Relaxed structures: Pb2CdSnTe4

In Pb2CdSnTe4, every Cd atom was replaced by Mg, Zn or Hg. Each began in the structure of Pb2CdSnTe4, and the atoms and the lattice relaxed within its symmetry.

Pb2CdSnTe4 (P4mm), relaxed in vdW-DF3-opt2 (Quantum ESPRESSO):
{"group": "P4mm", "cell": {"a": 4.51, "c": 12.664}, "sites": [["Cd", "1a", 0, 0, 0.2491], ["Pb", "1a", 0, 0, 0.7499], ["Pb", "1b", 0.5, 0.5, 0.4982], ["Sn", "1b", 0.5, 0.5, 0.0057], ["Te", "1a", 0, 0, 0.0085], ["Te", "1a", 0, 0, 0.488], ["Te", "1b", 0.5, 0.5, 0.2471], ["Te", "1b", 0.5, 0.5, 0.7535]]}

Pb2MgSnTe4 (P4mm), relaxed in PBEsol (our DFT code):
{"group": "P4mm", "cell": {"a": 4.466, "c": 12.51}, "sites": [["Mg", "1a", 0, 0, 0.2487], ["Pb", "1a", 0, 0, 0.7505], ["Pb", "1b", 0.5, 0.5, 0.498], ["Sn", "1b", 0.5, 0.5, 0.0063], ["Te", "1a", 0, 0, 0.0116], ["Te", "1a", 0, 0, 0.484], ["Te", "1b", 0.5, 0.5, 0.2472], ["Te", "1b", 0.5, 0.5, 0.7537]]}

Pb2MgSnTe4 (P4mm), relaxed in vdW-DF3-opt2 (Quantum ESPRESSO):
{"group": "P4mm", "cell": {"a": 4.508, "c": 12.625}, "sites": [["Mg", "1a", 0, 0, 0.2488], ["Pb", "1a", 0, 0, 0.7508], ["Pb", "1b", 0.5, 0.5, 0.4981], ["Sn", "1b", 0.5, 0.5, 0.0066], ["Te", "1a", 0, 0, 0.0125], ["Te", "1a", 0, 0, 0.4831], ["Te", "1b", 0.5, 0.5, 0.2472], ["Te", "1b", 0.5, 0.5, 0.753]]}

Pb2MgSnTe4 (P4mm), relaxed in HSE06 (our DFT code):
{"group": "P4mm", "cell": {"a": 4.512, "c": 12.632}, "sites": [["Mg", "1a", 0, 0, 0.2492], ["Pb", "1a", 0, 0, 0.7527], ["Pb", "1b", 0.5, 0.5, 0.4972], ["Sn", "1b", 0.5, 0.5, 0.0087], ["Te", "1a", 0, 0, 0.0133], ["Te", "1a", 0, 0, 0.4813], ["Te", "1b", 0.5, 0.5, 0.246], ["Te", "1b", 0.5, 0.5, 0.7516]]}

Pb2ZnSnTe4 (P4mm), unstable to distortion according to a learned potential, relaxed in PBEsol (our DFT code):
{"group": "P4mm", "cell": {"a": 4.441, "c": 12.339}, "sites": [["Pb", "1a", 0, 0, 0.7488], ["Pb", "1b", 0.5, 0.5, 0.4974], ["Sn", "1b", 0.5, 0.5, 0.0097], ["Te", "1a", 0, 0, 0.0179], ["Te", "1a", 0, 0, 0.4743], ["Te", "1b", 0.5, 0.5, 0.2479], ["Te", "1b", 0.5, 0.5, 0.7564], ["Zn", "1a", 0, 0, 0.2476]]}

Pb2ZnSnTe4 (P4mm), unstable to distortion according to a learned potential, relaxed in vdW-DF3-opt2 (Quantum ESPRESSO):
{"group": "P4mm", "cell": {"a": 4.487, "c": 12.474}, "sites": [["Pb", "1a", 0, 0, 0.7493], ["Pb", "1b", 0.5, 0.5, 0.4972], ["Sn", "1b", 0.5, 0.5, 0.0093], ["Te", "1a", 0, 0, 0.0166], ["Te", "1a", 0, 0, 0.4764], ["Te", "1b", 0.5, 0.5, 0.2476], ["Te", "1b", 0.5, 0.5, 0.7552], ["Zn", "1a", 0, 0, 0.2484]]}

Pb2ZnSnTe4 (P4mm), unstable to distortion according to a learned potential, relaxed in HSE06 (our DFT code):
{"group": "P4mm", "cell": {"a": 4.502, "c": 12.498}, "sites": [["Pb", "1a", 0, 0, 0.7577], ["Pb", "1b", 0.5, 0.5, 0.494], ["Sn", "1b", 0.5, 0.5, 0.0109], ["Te", "1a", 0, 0, 0.0193], ["Te", "1a", 0, 0, 0.4709], ["Te", "1b", 0.5, 0.5, 0.245], ["Te", "1b", 0.5, 0.5, 0.7515], ["Zn", "1a", 0, 0, 0.2506]]}

Pb2HgSnTe4 (P4mm), unstable to distortion according to a learned potential, relaxed in vdW-DF3-opt2 (Quantum ESPRESSO):
{"group": "P4mm", "cell": {"a": 4.496, "c": 12.782}, "sites": [["Hg", "1a", 0, 0, 0.2492], ["Pb", "1a", 0, 0, 0.7485], ["Pb", "1b", 0.5, 0.5, 0.4982], ["Sn", "1b", 0.5, 0.5, 0.0045], ["Te", "1a", 0, 0, 0.0025], ["Te", "1a", 0, 0, 0.495], ["Te", "1b", 0.5, 0.5, 0.2471], ["Te", "1b", 0.5, 0.5, 0.755]]}

Pb2HgSnTe4 (P4mm), unstable to distortion according to a learned potential, relaxed in HSE06 (our DFT code):
{"group": "P4mm", "cell": {"a": 4.501, "c": 12.756}, "sites": [["Hg", "1a", 0, 0, 0.2504], ["Pb", "1a", 0, 0, 0.7491], ["Pb", "1b", 0.5, 0.5, 0.4975], ["Sn", "1b", 0.5, 0.5, 0.0054], ["Te", "1a", 0, 0, 0.0038], ["Te", "1a", 0, 0, 0.4933], ["Te", "1b", 0.5, 0.5, 0.2459], ["Te", "1b", 0.5, 0.5, 0.7546]]}

Pb2HgSnTe4 (P4mm), unstable to distortion according to a learned potential, relaxed in LDA (CP2K):
{"group": "P4mm", "cell": {"a": 4.399, "c": 12.516}, "sites": [["Hg", "1a", 0, 0, 0.249], ["Pb", "1a", 0, 0, 0.7482], ["Pb", "1b", 0.5, 0.5, 0.4987], ["Sn", "1b", 0.5, 0.5, 0.0041], ["Te", "1a", 0, 0, 0.0025], ["Te", "1a", 0, 0, 0.4951], ["Te", "1b", 0.5, 0.5, 0.2478], ["Te", "1b", 0.5, 0.5, 0.7544]]}

Pb2MgSnTe4 (P4mm), held on the lattice of Pb2CdSnTe4, relaxed in r2SCAN (our DFT code):
{"group": "P4mm", "cell": {"a": 4.534, "c": 12.706}, "sites": [["Mg", "1a", 0, 0, 0.2493], ["Pb", "1a", 0, 0, 0.7533], ["Pb", "1b", 0.5, 0.5, 0.4975], ["Sn", "1b", 0.5, 0.5, 0.0089], ["Te", "1a", 0, 0, 0.0133], ["Te", "1a", 0, 0, 0.481], ["Te", "1b", 0.5, 0.5, 0.2455], ["Te", "1b", 0.5, 0.5, 0.7512]]}

Pb2MgSnTe4 (P4mm), held on the lattice of Pb2CdSnTe4, relaxed in PBEsol (our DFT code):
{"group": "P4mm", "cell": {"a": 4.469, "c": 12.537}, "sites": [["Mg", "1a", 0, 0, 0.2487], ["Pb", "1a", 0, 0, 0.7506], ["Pb", "1b", 0.5, 0.5, 0.4979], ["Sn", "1b", 0.5, 0.5, 0.0064], ["Te", "1a", 0, 0, 0.0117], ["Te", "1a", 0, 0, 0.4839], ["Te", "1b", 0.5, 0.5, 0.2472], ["Te", "1b", 0.5, 0.5, 0.7536]]}

Pb2MgSnTe4 (P4mm), held on the lattice of Pb2CdSnTe4, relaxed in vdW-DF3-opt2 (Quantum ESPRESSO):
{"group": "P4mm", "cell": {"a": 4.51, "c": 12.664}, "sites": [["Mg", "1a", 0, 0, 0.2491], ["Pb", "1a", 0, 0, 0.7514], ["Pb", "1b", 0.5, 0.5, 0.4979], ["Sn", "1b", 0.5, 0.5, 0.0066], ["Te", "1a", 0, 0, 0.0125], ["Te", "1a", 0, 0, 0.483], ["Te", "1b", 0.5, 0.5, 0.2469], ["Te", "1b", 0.5, 0.5, 0.7527]]}

Pb2MgSnTe4 (P4mm), held on the lattice of Pb2CdSnTe4, relaxed in HSE06 (our DFT code):
{"group": "P4mm", "cell": {"a": 4.525, "c": 12.676}, "sites": [["Mg", "1a", 0, 0, 0.2493], ["Pb", "1a", 0, 0, 0.7533], ["Pb", "1b", 0.5, 0.5, 0.4972], ["Sn", "1b", 0.5, 0.5, 0.0092], ["Te", "1a", 0, 0, 0.0134], ["Te", "1a", 0, 0, 0.4809], ["Te", "1b", 0.5, 0.5, 0.2456], ["Te", "1b", 0.5, 0.5, 0.7511]]}
